Computed properties of La2Y2PtCu3 (Pmm2)

This crystal was built from Y4PtCu3 (Pmm2) by replacing 50% of the Y by La in an ordered pattern.

The geometry is from r2SCAN (500 eV cutoff) under symmetry constraints. Values from the hybrid HSE06 and PBEsol follow a separate relaxation.

Computing times, on virtual CPUs of a shared AMD EPYC server
Method | k-points | One run
r2SCAN | 10×9×4 | 2.8 min on 1 CPU
PBEsol | 10×9×4 | 83 s on 1 CPU
r2SCAN+rVV10 | 10×9×4 | 92 s on 1 CPU
HSE06 | 8×7×3 | 79 s on 6 CPUs
HISS+SOC | 8×7×3 | 4.6 min on 16 CPUs
One run is the wall time to compute the 8-atom cell from scratch, at fixed geometry with those k-points, plus any analysis of its bands, orbitals and charges, which differs between methods.

HSE06 tends to make a metal's bands too wide and its moments too large, so a GGA is often nearer to measurement. The density of states is a broadened average over interpolated bands, and can be 20% or more from the value at the Fermi level itself.

The crystal is orthorhombic (Pmm2). Its primitive cell in JSON:
{"lattice_angstrom": [[3.922, 0.0, 0.0], [0.0, 4.5315, 0.0], [0.0, 0.0, 10.5738]], "species": ["Cu", "Cu", "Cu", "Y", "Y", "La", "La", "Pt"], "fractional": [[0.0, 0.5, 0.5637], [0.5, 0.0, 0.2029], [0.5, 0.5, 0.0701], [0.0, 0.0, 0.0022], [0.5, 0.0, 0.5087], [0.0, 0.5, 0.2811], [0.5, 0.5, 0.7815], [0.0, 0.0, 0.717]]}

Property | Method and value
Formation energy (eV/atom) | r2SCAN gives −0.480, HSE06 gives −0.497, PBEsol gives −0.424
Volume per atom (Å³) | r2SCAN gives 23.49, HSE06 gives 23.95, PBEsol gives 22.57
Bulk modulus (GPa) | r2SCAN gives 67, HSE06 gives 63, PBEsol gives 71
Density of states within 0.4 eV of E_F (states/eV per atom) | r2SCAN gives 0.79, HSE06 gives 0.68, PBEsol gives 0.87
Shear modulus (GPa) | r2SCAN gives 19, HSE06 gives 19, PBEsol gives 21

It has no band gap in r2SCAN. It has none in HSE06 or HISS+SOC either.

At 0 K, PBEsol finds no imaginary vibration at the zone centre. Its r2SCAN energy of mixing from Y4PtCu3 and La4PtCu3 in the Pmm2 structure is +14 meV/atom.